Relaxed structures: MgHgZn3Se5

In MgHgZn3Se5, every Se atom was replaced by S or Te. Each began in the structure of MgHgZn3Se5, and the atoms and the lattice relaxed within its symmetry.

MgHgZn3Se5 (Imm2), relaxed in WC (SIESTA):
{"group": "Imm2", "cell": {"a": 4.101, "b": 4.102, "c": 28.923}, "sites": [["Hg", "2a", 0, 0, 0.5013], ["Mg", "2a", 0, 0, 0.2979], ["Se", "2b", 0, 0.5, 0.0584], ["Se", "2b", 0, 0.5, 0.2448], ["Se", "2b", 0, 0.5, 0.4442], ["Se", "2b", 0, 0.5, 0.6516], ["Se", "2b", 0, 0.5, 0.851], ["Zn", "2a", 0, 0, 0.105], ["Zn", "2a", 0, 0, 0.6984], ["Zn", "2a", 0, 0, 0.8973]]}

MgHgZn3S5 (Imm2), relaxed in PBEsol (VASP):
{"group": "Imm2", "cell": {"a": 3.886, "b": 3.886, "c": 27.852}, "sites": [["Hg", "2a", 0, 0, 0.5012], ["Mg", "2a", 0, 0, 0.2978], ["S", "2b", 0, 0.5, 0.0594], ["S", "2b", 0, 0.5, 0.2454], ["S", "2b", 0, 0.5, 0.4431], ["S", "2b", 0, 0.5, 0.652], ["S", "2b", 0, 0.5, 0.8502], ["Zn", "2a", 0, 0, 0.1054], ["Zn", "2a", 0, 0, 0.6987], ["Zn", "2a", 0, 0, 0.897]]}

MgHgZn3S5 (Imm2), relaxed in r2SCAN (VASP):
{"group": "Imm2", "cell": {"a": 3.904, "b": 3.905, "c": 27.997}, "sites": [["Hg", "2b", 0, 0.5, 0.499], ["Mg", "2b", 0, 0.5, 0.7023], ["S", "2a", 0, 0, 0.0576], ["S", "2a", 0, 0, 0.254], ["S", "2a", 0, 0, 0.4404], ["S", "2a", 0, 0, 0.6506], ["S", "2a", 0, 0, 0.8476], ["Zn", "2b", 0, 0.5, 0.1036], ["Zn", "2b", 0, 0.5, 0.3008], ["Zn", "2b", 0, 0.5, 0.8943]]}

MgHgZn3S5 (Imm2), relaxed in WC (SIESTA):
{"group": "Imm2", "cell": {"a": 3.889, "b": 3.891, "c": 27.736}, "sites": [["Hg", "2a", 0, 0, 0.5014], ["Mg", "2a", 0, 0, 0.2978], ["S", "2b", 0, 0.5, 0.0591], ["S", "2b", 0, 0.5, 0.2446], ["S", "2b", 0, 0.5, 0.4439], ["S", "2b", 0, 0.5, 0.6515], ["S", "2b", 0, 0.5, 0.851], ["Zn", "2a", 0, 0, 0.1052], ["Zn", "2a", 0, 0, 0.698], ["Zn", "2a", 0, 0, 0.8975]]}

MgHgZn3Te5 (Imm2), relaxed in PBEsol (VASP):
{"group": "Imm2", "cell": {"a": 4.394, "b": 4.395, "c": 31.347}, "sites": [["Hg", "2b", 0, 0.5, 0.5014], ["Mg", "2b", 0, 0.5, 0.2984], ["Te", "2a", 0, 0, 0.0567], ["Te", "2a", 0, 0, 0.2446], ["Te", "2a", 0, 0, 0.4461], ["Te", "2a", 0, 0, 0.6503], ["Te", "2a", 0, 0, 0.8523], ["Zn", "2b", 0, 0.5, 0.1032], ["Zn", "2b", 0, 0.5, 0.6974], ["Zn", "2b", 0, 0.5, 0.8995]]}

MgHgZn3Te5 (Imm2), relaxed in r2SCAN (VASP):
{"group": "Imm2", "cell": {"a": 4.425, "b": 4.425, "c": 31.552}, "sites": [["Hg", "2b", 0, 0.5, 0.5012], ["Mg", "2b", 0, 0.5, 0.2984], ["Te", "2a", 0, 0, 0.0568], ["Te", "2a", 0, 0, 0.2452], ["Te", "2a", 0, 0, 0.4457], ["Te", "2a", 0, 0, 0.6507], ["Te", "2a", 0, 0, 0.8516], ["Zn", "2b", 0, 0.5, 0.1035], ["Zn", "2b", 0, 0.5, 0.6979], ["Zn", "2b", 0, 0.5, 0.899]]}

MgHgZn3Te5 (Imm2), relaxed in WC (SIESTA):
{"group": "Imm2", "cell": {"a": 4.393, "b": 4.393, "c": 31.209}, "sites": [["Hg", "2a", 0, 0, 0.4986], ["Mg", "2a", 0, 0, 0.7015], ["Te", "2b", 0, 0.5, 0.0535], ["Te", "2b", 0, 0.5, 0.2558], ["Te", "2b", 0, 0.5, 0.4437], ["Te", "2b", 0, 0.5, 0.6472], ["Te", "2b", 0, 0.5, 0.8498], ["Zn", "2a", 0, 0, 0.1005], ["Zn", "2a", 0, 0, 0.3025], ["Zn", "2a", 0, 0, 0.8969]]}

MgHgZn3S5 (Imm2), held on the lattice of MgHgZn3Se5, relaxed in HSE06 (VASP):
{"group": "Imm2", "cell": {"a": 4.119, "b": 4.119, "c": 29.386}, "sites": [["Hg", "2a", 0, 0, 0.5009], ["Mg", "2a", 0, 0, 0.2981], ["S", "2b", 0, 0.5, 0.0581], ["S", "2b", 0, 0.5, 0.2464], ["S", "2b", 0, 0.5, 0.4438], ["S", "2b", 0, 0.5, 0.652], ["S", "2b", 0, 0.5, 0.8497], ["Zn", "2a", 0, 0, 0.1048], ["Zn", "2a", 0, 0, 0.6991], ["Zn", "2a", 0, 0, 0.8971]]}

MgHgZn3S5 (Imm2), held on the lattice of MgHgZn3Se5, relaxed in PBEsol (VASP):
{"group": "Imm2", "cell": {"a": 4.084, "b": 4.085, "c": 29.207}, "sites": [["Hg", "2a", 0, 0, 0.5012], ["Mg", "2a", 0, 0, 0.2979], ["S", "2b", 0, 0.5, 0.0589], ["S", "2b", 0, 0.5, 0.2452], ["S", "2b", 0, 0.5, 0.4436], ["S", "2b", 0, 0.5, 0.6517], ["S", "2b", 0, 0.5, 0.8506], ["Zn", "2a", 0, 0, 0.105], ["Zn", "2a", 0, 0, 0.6984], ["Zn", "2a", 0, 0, 0.8974]]}

MgHgZn3S5 (Imm2), held on the lattice of MgHgZn3Se5, relaxed in r2SCAN (VASP):
{"group": "Imm2", "cell": {"a": 4.1, "b": 4.1, "c": 29.382}, "sites": [["Hg", "2a", 0, 0, 0.4989], ["Mg", "2a", 0, 0, 0.7022], ["S", "2b", 0, 0.5, 0.0571], ["S", "2b", 0, 0.5, 0.2541], ["S", "2b", 0, 0.5, 0.4406], ["S", "2b", 0, 0.5, 0.6503], ["S", "2b", 0, 0.5, 0.8478], ["Zn", "2a", 0, 0, 0.1033], ["Zn", "2a", 0, 0, 0.3011], ["Zn", "2a", 0, 0, 0.8945]]}

MgHgZn3S5 (Imm2), held on the lattice of MgHgZn3Se5, relaxed in WC (SIESTA):
{"group": "Imm2", "cell": {"a": 4.1, "b": 4.101, "c": 28.939}, "sites": [["Hg", "2b", 0, 0.5, 0.5016], ["Mg", "2b", 0, 0.5, 0.2979], ["S", "2a", 0, 0, 0.0582], ["S", "2a", 0, 0, 0.2438], ["S", "2a", 0, 0, 0.4451], ["S", "2a", 0, 0, 0.6509], ["S", "2a", 0, 0, 0.8521], ["Zn", "2b", 0, 0.5, 0.1046], ["Zn", "2b", 0, 0.5, 0.6974], ["Zn", "2b", 0, 0.5, 0.8985]]}
